Crystal record: CoNiSnSb (Pmma)

This crystal was derived from CoNiInSb (Pmc21; itself made from NiSi by substitution) by replacing In by Sn.

Structure relaxed by r2SCAN in our DFT code. Also run on that structure: PBEsol+SOC (VASP). Relaxed separately: the hybrid HSE06 (our DFT code) and PBEsol (our DFT code).

Computing times, on virtual CPUs of a shared AMD EPYC server
Method | k-points | One run
r2SCAN (our DFT code) | 9×5×7 | 79 s on 1 CPU
PBEsol (our DFT code) | 9×5×7 | 41 s on 1 CPU
PBEsol+SOC (VASP) | 9×5×7 | not given
r2SCAN-L (VASP) | 9×5×7 | not given
HSE06 (our DFT code) | 7×4×6 | 1.9 min on 4 CPUs
PBEsol+DMFT (w2dynamics) | 10×8×6 | not given
One run is the wall time to compute the 8-atom cell from scratch, at fixed geometry with those k-points, plus any analysis of its bands, orbitals and charges, which differs between methods. DMFT's k-points and times are for primitive cells, which can have fewer atoms, and one run covers its bands and all the iterations of its loop.

The properties listed below are for a state with no moment on Co or Ni. HSE06 tends to make a metal's bands too wide and its moments too large, so a GGA is often nearer to measurement. The density of states is a broadened average over interpolated bands, and can be 20% or more from the value at the Fermi level itself.

The crystal is orthorhombic (Pmma). Its primitive cell in fractional coordinates:
a, b, c = 3.884, 6.745, 5.133 Å; α, β, γ = 90°, 90°, 90°
Co 0 0 0.5
Co 0 0 0
Ni 0.5 0.5 0.5
Ni 0.5 0.5 0
Sn 0.5 0.1609 0.75
Sn 0.5 0.8391 0.25
Sb 0 0.3252 0.25
Sb 0 0.6748 0.75

Property | r2SCAN | HSE06 | PBEsol | PBEsol+SOC
Formation energy (eV/atom) | −0.102 | −0.089 | −0.235 | n/a
Volume per atom (Å³) | 16.81 | 16.59 | 16.53 | n/a
Bulk modulus (GPa) | 134 | 136 | 139 | n/a
Density of states within 0.4 eV of E_F (states/eV per atom) | 0.60 | 0.33 | 0.68 | 0.69
Shear modulus (GPa) | 67 | n/a | 66 | n/a
Debye temperature from elasticity (K) | 357 | n/a | 353 | n/a

It has no band gap in r2SCAN, and the states at the Fermi level are mainly Co d and Ni d. It has none in HSE06 either. The machine-learned potential SevenNet-0 disagrees on the shear modulus, giving 36 GPa. Dynamical mean-field theory (PBEsol+DMFT in w2dynamics; U = 7.3 eV and J = 0.88 eV on Co d; U = 8.5 eV and J = 0.93 eV on Ni d; a static U of 2 eV on Sb p) describes the paramagnet at 600 K. Such results depend on U and J, and some true Mott insulators stay metals. The paramagnet is a Fermi liquid. It has a mass enhancement of 1.3 and no large unscreened d moment.

At 0 K, PBEsol finds no imaginary vibration at the zone centre.